Mo3Re (P4/mmm)

The starting structure is that of Mo (Im-3m), with 1/4 of the Mo replaced by Re in one ordered arrangement.

How was it computed?
VASP relaxed the cell in r2SCAN, with PBE PAW potentials (Mo_sv, Re), a 450 eV cutoff, Gaussian smearing of 0.1 eV. That geometry also served for WC (Quantum ESPRESSO). A copy was also relaxed with PBEsol (VASP) and the machine-learned potential SevenNet-l3i5.

Computing times, on virtual CPUs of a shared Intel Xeon server
Method | k-points | One run
r2SCAN (VASP) | 9×9×13 | not given
r2SCAN (GPAW) | 9×9×13 | 2.4 min on 4 CPUs
PBEsol (VASP) | 9×9×13 | not given
WC (Quantum ESPRESSO) | 9×9×13 | not given
SCAN (VASP) | 9×9×13 | not given
SevenNet-l3i5 | n/a | under 1 s on 1 CPU
One run is the wall time to compute the 4-atom cell from scratch, at fixed geometry with those k-points, plus any analysis of its bands, orbitals and charges, which differs between methods.

The density of states is a broadened average over interpolated bands, and can be 20% or more from the value at the Fermi level itself.

Where are the atoms?
data_Mo3Re
_symmetry_space_group_name_H-M 'P4/mmm'
_symmetry_Int_Tables_number 123
_cell_length_a 4.44
_cell_length_b 4.44
_cell_length_c 3.136
_cell_angle_alpha 90
_cell_angle_beta 90
_cell_angle_gamma 90
loop_
_atom_site_label
_atom_site_fract_x
_atom_site_fract_y
_atom_site_fract_z
Mo1 0 0.5 0
Mo2 0.5 0.5 0.5
Re1 0 0 0.5

What is known of its stability?
At 0 K, PBEsol finds no imaginary vibration at the zone centre.

What does the calculation predict?
Property | r2SCAN | PBEsol | SevenNet-l3i5 | WC
Formation energy (eV/atom) | 0.017 | 0.035 | 0.029 | n/a
Bulk modulus (GPa) | n/a | 309 | 297 | n/a
Density of states within 0.4 eV of E_F (states/eV per atom) | 0.76 | 0.81 | n/a | 0.83
Shear modulus (GPa) | n/a | 133 | 77 | n/a

What has been measured?
A sample of this composition has been made, with a cell that fits Im-3m (Sundar et al., 2018).